Cs2NaTa3O9 (P-3m1)

Cs2NaTa3O9 was modelled from K2NaTa3O9 (P-3m1; itself made from KTaO3 by substitution) by replacing K by Cs.

The geometry is from HSE06 (our DFT code, 420 eV cutoff) under symmetry constraints. Values from r2SCAN (our DFT code) and the hybrid HISS+SOC (our DFT code) follow a separate relaxation.

Computing times, on virtual CPUs of a shared AMD EPYC server
Method | k-points | One run
HSE06 (our DFT code) | 5×5×4 | 32 s on 4 CPUs
HSE06 (VASP) | 3×3×3 | not given
r2SCAN (our DFT code) | 5×5×4 | 32 s on 1 CPU
MN15-L (VASP) | 5×5×4 | not given
mBJ (VASP) | 5×5×4 | not given
HISS+SOC (our DFT code) | 3×3×3 | 1.8 min on 4 CPUs
One run is the wall time to compute the 15-atom cell from scratch, at fixed geometry with those k-points, plus any analysis of its bands, orbitals and charges, which differs between methods. Semilocal runs correct the energies, forces and stresses of HSE06 (VASP) and HISS+SOC (our DFT code) for a coarse k-mesh, and a single run's time leaves them out.

A machine-learned potential finds that this structure, once disturbed, distorts and gains at least 102 meV per atom. HISS is a doubly range-separated hybrid on PBE, with exact exchange only at middle range.

Property | HSE06 | r2SCAN | HISS+SOC
Band gap (eV) | 3.34 | 2.44 | 3.72
Formation energy (eV/atom) | −2.502 | −2.685 | n/a
Volume per atom (Å³) | 13.26 | 13.35 | 13.10
Harmonic-mean electron mass (m_e) | n/a | 0.429 | 0.417
Harmonic-mean hole mass (m_e) | n/a | n/a | 0.74

In HSE06 the gap is direct; the valence edge is mainly O p and Cs p; the conduction edge is mainly Ta d.

At 0 K, PBEsol in our DFT code finds it unstable, with imaginary vibration at the zone centre (down to 158i cm⁻¹).

The crystal is trigonal (P-3m1). Its primitive cell in POSCAR format:
Cs2NaTa3O9
1.0
5.7327 0 0
-2.8664 4.9647 0
0 0 6.9859
O Na Cs Ta
9 1 2 3
Direct
0.5 0 0.5
0.6728 0.8364 0.826
0.5 0.5 0.5
0.8364 0.6728 0.174
0 0.5 0.5
0.8364 0.1636 0.174
0.1636 0.3272 0.826
0.3272 0.1636 0.174
0.1636 0.8364 0.826
0 0 0.5
0.3333 0.6667 0.1633
0.6667 0.3333 0.8367
0.3333 0.6667 0.663
0.6667 0.3333 0.337
0 0 0

Ta has 6 O at 2.01 to 2.03 Å.